Relaxed structures: CuMnBiSe3

Films of CuMnBiSe3 with (010) faces were cut to different thicknesses. Each has the bulk's composition, and bare surfaces. Indices refer to the conventional cell of the ordered crystal (P21/m). The in-plane lattice was held at the bulk's, and all atoms relaxed.

CuMnBiSe3 (P21/m), spin-polarized, not the ground state, relaxed in r2SCAN:
{"group": "P2_1/m", "cell": {"a": 8.098, "b": 4.042, "c": 8.609, "beta": 104.93}, "sites": [["Bi", "2e", 0.3086, 0.75, 0.2921], ["Cu", "2e", 0.4165, 0.75, 0.9472], ["Mn", "2e", 0.1728, 0.25, 0.6689], ["Se", "2e", 0.0704, 0.25, 0.3547], ["Se", "2e", 0.2592, 0.25, 0.9766], ["Se", "2e", 0.4033, 0.75, 0.6384]]}

The (010) surface of CuMnBiSe3 (P21/m), 3.9 Å film, spin-polarized, not the ground state, relaxed in r2SCAN:
12
Lattice="8.6098 0.0854 0 -2.162 7.8001 0 0 0 14.9604" pbc="T T F"
Se 4.497 3.377 5.946
Se 3.094 7.065 5.968
Se -1.258 5.84 6.617
Cu 6.706 3.532 6.761
Mn 5.357 1.372 7.419
Bi 1.806 2.328 7.398
Mn 1.091 6.513 7.541
Bi 4.642 5.558 7.562
Cu -0.258 4.354 8.199
Se 7.706 2.045 8.343
Se 3.354 0.82 8.993
Se 1.951 4.508 9.015

The (010) surface of CuMnBiSe3 (P21/m), 3.9 Å film, spin-polarized, not the ground state, relaxed in PBEsol:
12
Lattice="8.6139 -0.0003 0 -2.2379 7.5324 0 0 0 14.9604" pbc="T T F"
Se 2.932 6.815 5.9
Se 4.432 3.199 5.962
Se -1.288 5.716 6.71
Cu 6.625 3.395 6.778
Mn 5.317 1.279 7.422
Bi 1.86 2.119 7.407
Mn 1.059 6.253 7.538
Bi 4.516 5.413 7.554
Cu -0.249 4.137 8.183
Se 7.664 1.816 8.25
Se 1.944 4.333 8.998
Se 3.444 0.717 9.06

The (010) surface of CuMnBiSe3 (P21/m), 5.9 Å film, spin-polarized, not the ground state, relaxed in r2SCAN:
18
Lattice="8.6098 0.0854 0 -2.162 7.8001 0 0 0 16.9208" pbc="T T F"
Bi 1.156 3.586 6.011
Se -1.057 5.442 6.17
Se 3.49 7.152 6.596
Se 4.909 2.869 6.671
Mn 1.209 6.398 6.821
Cu 7.268 3.289 6.962
Se 2.631 0.339 8.46
Mn 5.236 1.075 8.46
Se 7.692 1.539 8.46
Se 1.987 4.309 8.46
Bi 4.754 5.101 8.46
Cu -1.058 5.916 8.46
Cu 7.268 3.289 9.959
Mn 1.209 6.398 10.1
Se 4.909 2.869 10.25
Se 3.49 7.152 10.325
Se -1.057 5.442 10.751
Bi 1.156 3.586 10.91

The (010) surface of CuMnBiSe3 (P21/m), 5.9 Å film, spin-polarized, not the ground state, relaxed in PBEsol:
18
Lattice="8.6139 -0.0003 0 -2.2379 7.5324 0 0 0 16.9208" pbc="T T F"
Bi 1.1 3.424 6.025
Se -1.095 5.3 6.171
Se 3.369 6.868 6.61
Se 4.861 2.714 6.694
Mn 1.142 6.115 6.903
Cu 7.215 3.1 7.011
Se 2.73 0.348 8.46
Mn 5.249 1.003 8.46
Se 7.664 1.324 8.46
Se 1.975 4.133 8.46
Bi 4.766 4.936 8.46
Cu -1.071 5.636 8.46
Cu 7.215 3.1 9.91
Mn 1.142 6.115 10.018
Se 4.861 2.714 10.227
Se 3.369 6.868 10.311
Se -1.095 5.3 10.75
Bi 1.1 3.424 10.895

The (010) surface of CuMnBiSe3 (P21/m), 7.8 Å film, spin-polarized, not the ground state, relaxed in r2SCAN:
24
Lattice="8.6098 0.0854 0 -2.162 7.8001 0 0 0 18.8811" pbc="T T F"
Se 2.957 7.015 5.774
Se 4.436 3.301 5.943
Se -1.452 5.675 6.448
Bi 1.626 2.403 6.923
Cu 6.764 3.518 7
Mn 0.879 6.434 7.131
Mn 5.241 1.274 7.283
Bi 4.463 5.544 7.512
Se 7.671 1.714 8.142
Se 3.006 0.766 8.565
Se 1.677 4.47 8.62
Cu -0.781 4.978 8.73
Cu 7.229 2.908 10.151
Se 4.771 3.415 10.261
Se 3.442 7.12 10.316
Se -1.224 6.172 10.739
Bi 1.984 2.341 11.369
Mn 1.207 6.612 11.599
Mn 5.569 1.451 11.75
Cu -0.316 4.367 11.882
Bi 4.821 5.482 11.958
Se 7.9 2.21 12.433
Se 2.012 4.585 12.938
Se 3.491 0.87 13.107

The (010) surface of CuMnBiSe3 (P21/m), 7.8 Å film, spin-polarized, not the ground state, relaxed in PBEsol:
24
Lattice="8.6139 -0.0003 0 -2.2379 7.5324 0 0 0 18.8811" pbc="T T F"
Se 2.937 6.746 5.883
Se 4.508 3.076 6.168
Se -1.382 5.409 6.518
Bi 1.704 2.257 6.983
Cu 6.793 3.225 7.212
Mn 0.918 6.103 7.17
Mn 5.281 1.109 7.548
Bi 4.573 5.407 7.637
Se 7.777 1.366 8.18
Se 3.029 0.594 8.672
Se 1.679 4.282 8.744
Cu -0.713 4.857 8.848
Cu 7.089 2.675 10.033
Se 4.697 3.25 10.137
Se 3.347 6.938 10.209
Se -1.401 6.166 10.701
Bi 1.803 2.125 11.244
Mn 1.094 6.423 11.333
Mn 5.458 1.43 11.711
Cu -0.417 4.307 11.669
Bi 4.672 5.275 11.898
Se 7.758 2.124 12.363
Se 1.868 4.456 12.713
Se 3.439 0.786 12.998
